Relaxed structures: Ba2TiSnO6

In Ba2TiSnO6, every Ba atom was replaced by Ca or Sr. Each began in the structure of Ba2TiSnO6, and the atoms and the lattice relaxed within its symmetry.

Ba2TiSnO6 (P4/mmm), unstable to distortion according to a learned potential, relaxed in PBE (VASP):
{"group": "P4/mmm", "cell": {"a": 5.788, "c": 4.115}, "sites": [["Ba", "2e", 0, 0.5, 0.5], ["O", "1b", 0, 0, 0.5], ["O", "1d", 0.5, 0.5, 0.5], ["O", "4j", 0.2431, 0.2431, 0], ["Sn", "1c", 0.5, 0.5, 0], ["Ti", "1a", 0, 0, 0]]}

Ca2TiSnO6 (P4/mmm), unstable to distortion according to a learned potential, relaxed in PBE (VASP):
{"group": "P4/mmm", "cell": {"a": 5.617, "c": 3.991}, "sites": [["Ca", "2e", 0, 0.5, 0.5], ["O", "1b", 0, 0, 0.5], ["O", "1d", 0.5, 0.5, 0.5], ["O", "4j", 0.2438, 0.2438, 0], ["Sn", "1c", 0.5, 0.5, 0], ["Ti", "1a", 0, 0, 0]]}

Sr2TiSnO6 (P4/mmm), unstable to distortion according to a learned potential, relaxed in PBE (VASP):
{"group": "P4/mmm", "cell": {"a": 5.687, "c": 4.041}, "sites": [["O", "1b", 0, 0, 0.5], ["O", "1d", 0.5, 0.5, 0.5], ["O", "4j", 0.2436, 0.2436, 0], ["Sn", "1c", 0.5, 0.5, 0], ["Sr", "2e", 0, 0.5, 0.5], ["Ti", "1a", 0, 0, 0]]}

Sr2TiSnO6 (P4/mmm), held on the lattice of Ba2TiSnO6, relaxed in PBE (VASP):
{"group": "P4/mmm", "cell": {"a": 5.788, "c": 4.115}, "sites": [["O", "1b", 0, 0, 0.5], ["O", "1d", 0.5, 0.5, 0.5], ["O", "4j", 0.2435, 0.2435, 0], ["Sn", "1c", 0.5, 0.5, 0], ["Sr", "2e", 0, 0.5, 0.5], ["Ti", "1a", 0, 0, 0]]}
